Relaxed structures: Cd2OTe

Superlattices of Cd2OTe and Hg2OTe were built with (001) interfaces. Each has n planes of Cd and then n of Hg, and n was varied. Indices refer to the conventional cell of the ordered crystal (I-42d). Each stands free: its atoms and lattice relaxed, so the two kinds of layer share one in-plane lattice. The two pure crystals are given unstrained, in the same structure.

Cd2OTe (I-42d), relaxed in r2SCAN (VASP):
{"group": "I-42d", "cell": {"a": 5.809, "c": 11.37}, "sites": [["Cd", "8d", 0.1576, 0.75, 0.125], ["O", "4a", 0, 0, 0], ["Te", "4b", 0, 0, 0.5]]}

Cd2OTe (I-42d), relaxed in PBEsol (GPAW):
{"group": "I-42d", "cell": {"a": 5.749, "c": 11.2}, "sites": [["Cd", "8d", 0.1585, 0.75, 0.125], ["O", "4a", 0, 0, 0], ["Te", "4b", 0, 0, 0.5]]}

CdHgOTe (I212121), 1 + 1 superlattice, relaxed in PBEsol (GPAW) (doubtful: two programs disagree under PBEsol):
{"group": "I2_12_12_1", "cell": {"a": 5.774, "b": 5.821, "c": 11.365}, "sites": [["Cd", "4b", 0.25, 0.0939, 0.5], ["Hg", "4a", 0.174, 0.5, 0.75], ["O", "4c", 0, 0.25, 0.6195], ["Te", "4c", 0, 0.25, 0.1194]]}

CdHgOTe (P-4), 2 + 2 superlattice, relaxed in PBEsol (GPAW):
{"group": "P-4", "cell": {"a": 5.788, "c": 11.394}, "sites": [["Cd", "4h", 0.1567, 0.2523, 0.1213], ["Hg", "4h", 0.253, 0.6722, 0.3713], ["O", "1a", 0, 0, 0], ["O", "1d", 0.5, 0.5, 0.5], ["O", "2g", 0, 0.5, 0.2413], ["Te", "1b", 0, 0, 0.5], ["Te", "1c", 0.5, 0.5, 0], ["Te", "2g", 0, 0.5, 0.7592]]}

Hg2OTe (I-42d), relaxed in r2SCAN (VASP):
{"group": "I-42d", "cell": {"a": 5.861, "c": 11.707}, "sites": [["Hg", "8d", 0.1686, 0.75, 0.125], ["O", "4a", 0, 0, 0], ["Te", "4b", 0, 0, 0.5]]}

Hg2OTe (I-42d), relaxed in PBEsol (GPAW):
{"group": "I-42d", "cell": {"a": 5.816, "c": 11.609}, "sites": [["Hg", "8d", 0.1697, 0.75, 0.125], ["O", "4a", 0, 0, 0], ["Te", "4b", 0, 0, 0.5]]}
